Relaxed structures: InGaSe3

In InGaSe3, every Se atom was replaced by S or Te. Each began in the structure of InGaSe3, and the atoms and the lattice relaxed within its symmetry.

InGaTe3 (Cm), unstable to distortion according to a learned potential, relaxed in LDA (VASP):
{"group": "Cm", "cell": {"a": 17.262, "b": 4.245, "c": 8.289, "beta": 102.83}, "sites": [["Ga", "2a", 0.1637, 0.5, 0.3309], ["Ga", "2a", 0.4133, 0.5, 0.2061], ["In", "2a", 0.0885, 0, 0.8313], ["In", "2a", 0.3366, 0, 0.7136], ["Te", "2a", 0.0013, 0.5, 0.1788], ["Te", "2a", 0.1667, 0, 0.5586], ["Te", "2a", 0.1936, 0, 0.1351], ["Te", "2a", 0.3043, 0.5, 0.9233], ["Te", "2a", 0.3347, 0.5, 0.4438], ["Te", "2a", 0.4972, 0, 0.6785]]}

InGaS3 (Cm), held on the lattice of InGaSe3, relaxed in LDA (VASP):
{"group": "Cm", "cell": {"a": 16.269, "b": 3.904, "c": 7.606, "beta": 102.31}, "sites": [["Ga", "2a", 0.089, 0, 0.8022], ["Ga", "2a", 0.3282, 0, 0.6678], ["In", "2a", 0.1603, 0.5, 0.3052], ["In", "2a", 0.4106, 0.5, 0.1838], ["S", "2a", 0.0091, 0.5, 0.7774], ["S", "2a", 0.1732, 0, 0.5717], ["S", "2a", 0.1767, 0, 0.0906], ["S", "2a", 0.3259, 0.5, 0.4402], ["S", "2a", 0.3289, 0.5, 0.8666], ["S", "2a", 0.4982, 0, 0.2945]]}
